Relaxed structures: MgCo3Al2

Films of MgCo3Al2 with (110) faces were cut to different thicknesses. Each has the bulk's composition, and bare surfaces. The in-plane lattice was held at the bulk's, and all atoms relaxed.

MgCo3Al2 (P4/mmm), relaxed in PBEsol:
{"group": "P4/mmm", "cell": {"a": 2.856, "c": 8.738}, "sites": [["Al", "2g", 0, 0, 0.3369], ["Co", "1d", 0.5, 0.5, 0.5], ["Co", "2h", 0.5, 0.5, 0.1859], ["Mg", "1a", 0, 0, 0]]}

The (110) surface of MgCo3Al2 (P4/mmm), 4.0 Å film, spin-polarized, relaxed in PBEsol:
12
Lattice="8.7385 0 0 0 4.0396 0 0 0 15.02" pbc="T T F"
Al 3.092 2.02 6.045
Al 5.647 2.02 6.045
Mg 0 2.02 6.275
Co 4.369 0 6.647
Co 1.922 0 6.92
Co 6.817 0 6.92
Co 1.922 2.02 8.1
Co 6.817 2.02 8.1
Co 4.369 2.02 8.373
Mg 0 0 8.745
Al 3.092 0 8.975
Al 5.647 0 8.975

The (110) surface of MgCo3Al2 (P4/mmm), 6.1 Å film, spin-polarized, relaxed in PBEsol:
18
Lattice="8.7385 0 0 0 4.0396 0 0 0 17.0399" pbc="T T F"
Mg 0 2.02 6.228
Al 2.984 2.02 6.439
Al 5.754 2.02 6.439
Co 1.693 0 6.605
Co 4.369 0 6.57
Co 7.046 0 6.605
Mg 0 0 8.52
Al 2.994 0 8.52
Al 5.745 0 8.52
Co 1.61 2.02 8.52
Co 4.369 2.02 8.52
Co 7.129 2.02 8.52
Co 1.693 0 10.435
Co 7.046 0 10.435
Co 4.369 0 10.47
Al 2.984 2.02 10.601
Al 5.754 2.02 10.601
Mg 0 2.02 10.812

The (110) surface of MgCo3Al2 (P4/mmm), 8.1 Å film, spin-polarized, relaxed in PBEsol:
24
Lattice="8.7385 0 0 0 4.0396 0 0 0 19.0599" pbc="T T F"
Mg 0 2.02 6.152
Al 3.028 2.02 6.338
Al 5.71 2.02 6.338
Co 1.752 0 6.646
Co 4.369 0 6.632
Co 6.987 0 6.646
Co 1.61 2.02 8.356
Co 7.129 2.02 8.356
Mg 0 0 8.542
Co 4.369 2.02 8.485
Al 2.961 0 8.631
Al 5.777 0 8.631
Al 2.961 2.02 10.428
Al 5.777 2.02 10.428
Mg 0 2.02 10.518
Co 4.369 0 10.575
Co 1.61 0 10.703
Co 7.129 0 10.703
Co 1.752 2.02 12.414
Co 4.369 2.02 12.428
Co 6.987 2.02 12.414
Al 3.028 0 12.722
Al 5.71 0 12.722
Mg 0 0 12.908
